Crystal record: BaMn2In2 (I4/mmm)

BaMn2In2 was derived from BaMn2Sn2 (I4/mmm) by replacing Sn by In.

The geometry is from PBEsol (our DFT code, 420 eV cutoff) under symmetry constraints. Single-point runs followed with the hybrid HSE06 (our DFT code) and the hybrid HSEsol (our DFT code). Values from r2SCAN (VASP) follow a separate relaxation.

Computing times, on virtual CPUs of a shared AMD EPYC server
Method | k-points | One run
PBEsol (our DFT code) | 8×8×8 | 76 s on 1 CPU
r2SCAN (VASP) | 8×8×8 | not given
HSE06 (our DFT code) | 7×7×7 | 2.7 min on 8 CPUs
HSEsol (our DFT code) | 7×7×7 | 2 min on 8 CPUs
PBEsol+DMFT (w2dynamics) | 8×8×8 | not given
One run is the wall time to compute the 5-atom cell from scratch, at fixed geometry with those k-points, plus any analysis of its bands, orbitals and charges, which differs between methods. DMFT's k-points and times are for primitive cells, which can have fewer atoms, and one run covers its bands and all the iterations of its loop.

The formation energy's elemental references include antiferromagnetic fcc Mn. HSE06 tends to make a metal's bands too wide and its moments too large, so a GGA is often nearer to measurement. HSEsol tends to make a metal's bands too wide and its moments too large, so a GGA is often nearer to measurement. HSEsol is HSE06's screened hybrid on PBEsol in place of PBE. The density of states is a broadened average over interpolated bands, and can be 20% or more from the value at the Fermi level itself. Bulk BaMn2In2 was computed with one antiparallel order, which can lower its symmetry. At its relaxed geometry under PBEsol, the parallel order ends about 45 meV per magnetic atom higher, and no other order was tried.

Property | Method and value
Formation energy (eV/atom) | PBEsol gives 0.198, r2SCAN gives −0.188
Volume per atom (Å³) | PBEsol gives 24.89, r2SCAN gives 27.27
Density of states at E_F (states/eV per atom) | PBEsol gives 1.08, HSE06 gives 0.57, r2SCAN gives 0.80, HSEsol gives 0.57
Highest phonon at Γ (cm⁻¹) | PBEsol gives 166

It has no band gap in PBEsol, and the states at the Fermi level are mainly Mn d and In p. It has none in HSE06 or HSEsol either. OFR2 in the program VASP has no result, as it failed a test of convergence. The machine-learned potential PET-OMat-S has no result, as it relaxes the crystal to another structure. Dynamical mean-field theory (PBEsol+DMFT in w2dynamics; U = 6 eV and J = 0.76 eV on Mn d) describes the paramagnet at 600 K. Such results depend on U and J. The paramagnet is a metal whose carriers scatter strongly off the large moments of Mn, so no mass enhancement is given. It has unscreened d moments of up to 3.7 μB.

At 0 K, PBEsol finds it unstable against strain. In PBEsol it is unstable against its elements.

data_BaMn2In2
_symmetry_space_group_name_H-M 'I4/mmm'
_symmetry_Int_Tables_number 139
_cell_length_a 4.504
_cell_length_b 4.504
_cell_length_c 12.269
_cell_angle_alpha 90
_cell_angle_beta 90
_cell_angle_gamma 90
loop_
_atom_site_label
_atom_site_fract_x
_atom_site_fract_y
_atom_site_fract_z
Mn1 0 0.5 0.25
In1 0 0 0.3787
Ba1 0 0 0